Relaxed structures: NbMnCoGa

One point defect at a time was put into NbMnCoGa: Mn vacancy; Co vacancy; Ga vacancy. The perfect cell has 32 atoms. Its lattice was held, and the atoms relaxed.

NbMnCoGa (F-43m), relaxed in r2SCAN:
{"group": "F-43m", "cell": {"a": 5.902}, "sites": [["Co", "4c", 0.25, 0.25, 0.25], ["Ga", "4b", 0, 0, 0.5], ["Mn", "4d", 0.25, 0.25, 0.75], ["Nb", "4a", 0, 0, 0]]}

A neutral Mn vacancy in NbMnCoGa (F-43m), 32-atom cell, relaxed in PBEsol:
{"group": "F-43m", "cell": {"a": 11.746}, "sites": [["Co", "4a", 0, 0, 0], ["Co", "4b", 0, 0, 0.5], ["Co", "24g", 0.0019, 0.25, 0.25], ["Ga", "16e", 0.1242, 0.1242, 0.3758], ["Ga", "16e", 0.1255, 0.1255, 0.8746], ["Mn", "4c", 0.25, 0.25, 0.25], ["Mn", "24f", 0, 0, 0.2515], ["Nb", "16e", 0.1257, 0.1257, 0.1257], ["Nb", "16e", 0.1291, 0.1291, 0.6291]]}

A neutral Mn vacancy in NbMnCoGa (F-43m), 32-atom cell, relaxed in r2SCAN:
{"group": "F-43m", "cell": {"a": 11.805}, "sites": [["Co", "4a", 0, 0, 0], ["Co", "4b", 0, 0, 0.5], ["Co", "24g", 0.0019, 0.25, 0.25], ["Ga", "16e", 0.1241, 0.1241, 0.3759], ["Ga", "16e", 0.1252, 0.1252, 0.8748], ["Mn", "4c", 0.25, 0.25, 0.25], ["Mn", "24f", 0, 0, 0.2513], ["Nb", "16e", 0.1256, 0.1256, 0.1256], ["Nb", "16e", 0.1292, 0.1292, 0.6292]]}

A neutral Co vacancy in NbMnCoGa (F-43m), 32-atom cell, relaxed in PBEsol:
{"group": "F-43m", "cell": {"a": 11.746}, "sites": [["Co", "4b", 0, 0, 0.5], ["Co", "24g", 0.0005, 0.25, 0.25], ["Ga", "16e", 0.1232, 0.1232, 0.8768], ["Ga", "16e", 0.1264, 0.1264, 0.3736], ["Mn", "4c", 0.25, 0.25, 0.25], ["Mn", "4d", 0.25, 0.25, 0.75], ["Mn", "24f", 0, 0, 0.2529], ["Nb", "16e", 0.1189, 0.1189, 0.1189], ["Nb", "16e", 0.1251, 0.1251, 0.6251]]}

A neutral Co vacancy in NbMnCoGa (F-43m), 32-atom cell, relaxed in r2SCAN:
{"group": "F-43m", "cell": {"a": 11.805}, "sites": [["Co", "4b", 0, 0, 0.5], ["Co", "24g", 0.0003, 0.25, 0.25], ["Ga", "16e", 0.1233, 0.1233, 0.8767], ["Ga", "16e", 0.1261, 0.1261, 0.3739], ["Mn", "4c", 0.25, 0.25, 0.25], ["Mn", "4d", 0.25, 0.25, 0.75], ["Mn", "24f", 0, 0, 0.2526], ["Nb", "16e", 0.1201, 0.1201, 0.1201], ["Nb", "16e", 0.125, 0.125, 0.625]]}

A neutral Ga vacancy in NbMnCoGa (F-43m), 32-atom cell, spin-polarized, relaxed in PBEsol:
{"group": "F-43m", "cell": {"a": 11.746}, "sites": [["Co", "16e", 0.1248, 0.1248, 0.3752], ["Co", "16e", 0.1258, 0.1258, 0.8742], ["Ga", "4c", 0.25, 0.25, 0.25], ["Ga", "24f", 0, 0, 0.2499], ["Mn", "16e", 0.1252, 0.1252, 0.1252], ["Mn", "16e", 0.1273, 0.1273, 0.6273], ["Nb", "4a", 0, 0, 0], ["Nb", "4b", 0, 0, 0.5], ["Nb", "24g", 0.0027, 0.25, 0.75]]}
